Relaxed structures: Ti5RhCo4

Films of Ti5RhCo4 were cut with (110) or (101) faces. Each has the bulk's composition, and bare surfaces. Indices refer to the conventional cell of the ordered crystal (P4/mmm). On the cubic axes of the simpler crystal in which Co and Rh aren't told apart, (110) is of the type {110} and (101) is of the type {510}. The in-plane lattice was held at the bulk's, and all atoms relaxed.

The (110) surface of Ti5RhCo4 (P4/mmm), 8.3 Å film, spin-polarized, relaxed in PBEsol:
40
Lattice="15.2487 0 0 0 4.1377 0 0 0 19.1907" pbc="T T F"
Ti 6.015 2.069 6.341
Ti 9.234 2.069 6.341
Ti 0 2.069 6.47
Ti 3.007 2.069 6.456
Ti 12.241 2.069 6.456
Rh 7.624 0 6.566
Co 4.542 0 6.736
Co 10.707 0 6.736
Co 1.512 0 6.767
Co 13.737 0 6.767
Ti 6.001 0 8.52
Ti 9.247 0 8.52
Co 1.515 2.069 8.541
Co 4.559 2.069 8.528
Rh 7.624 2.069 8.533
Co 10.689 2.069 8.528
Co 13.734 2.069 8.541
Ti 0 0 8.565
Ti 3.017 0 8.561
Ti 12.231 0 8.561
Co 1.515 0 10.65
Co 13.734 0 10.65
Ti 0 2.069 10.625
Ti 3.017 2.069 10.63
Ti 12.231 2.069 10.63
Co 4.559 0 10.663
Rh 7.624 0 10.657
Co 10.689 0 10.663
Ti 6.001 2.069 10.671
Ti 9.247 2.069 10.671
Co 1.512 2.069 12.423
Co 13.737 2.069 12.423
Co 4.542 2.069 12.454
Co 10.707 2.069 12.454
Rh 7.624 2.069 12.625
Ti 0 0 12.721
Ti 3.007 0 12.734
Ti 12.241 0 12.734
Ti 6.015 0 12.85
Ti 9.234 0 12.85

The (101) surface of Ti5RhCo4 (P4/mmm), 11.5 Å film, spin-polarized, relaxed in PBEsol:
40
Lattice="15.5268 0 0 0 2.9258 0 0 0 23.9127" pbc="T T F"
Ti 9.032 0 6.561
Co 1.259 1.463 6.796
Ti 11.968 0 7.345
Co 4.126 1.463 7.268
Ti 15.078 0 7.586
Rh 7.297 1.463 7.661
Co 10.086 1.463 8.122
Ti 2.447 0 8.233
Ti 5.337 0 8.642
Co 13.406 1.463 8.789
Ti 8.496 0 9.423
Co 0.65 1.463 9.407
Ti 11.513 0 9.907
Co 3.595 1.463 10.007
Ti 14.443 0 10.51
Rh 6.504 1.463 10.494
Ti 1.827 0 11.133
Co 9.882 1.463 11.119
Ti 4.745 0 11.728
Co 12.742 1.463 11.675
Ti 8.06 0 12.184
Co 0.063 1.463 12.237
Ti 10.978 0 12.78
Co 2.922 1.463 12.794
Ti 13.888 0 13.403
Rh 6.301 1.463 13.419
Co 9.21 1.463 13.906
Ti 1.291 0 14.005
Ti 4.309 0 14.49
Co 12.155 1.463 14.505
Co 14.925 1.463 15.124
Ti 7.468 0 15.271
Ti 10.358 0 15.679
Co 2.718 1.463 15.79
Ti 13.254 0 16.327
Rh 5.507 1.463 16.252
Ti 0.837 0 16.567
Co 8.678 1.463 16.644
Co 11.546 1.463 17.116
Ti 3.773 0 17.351
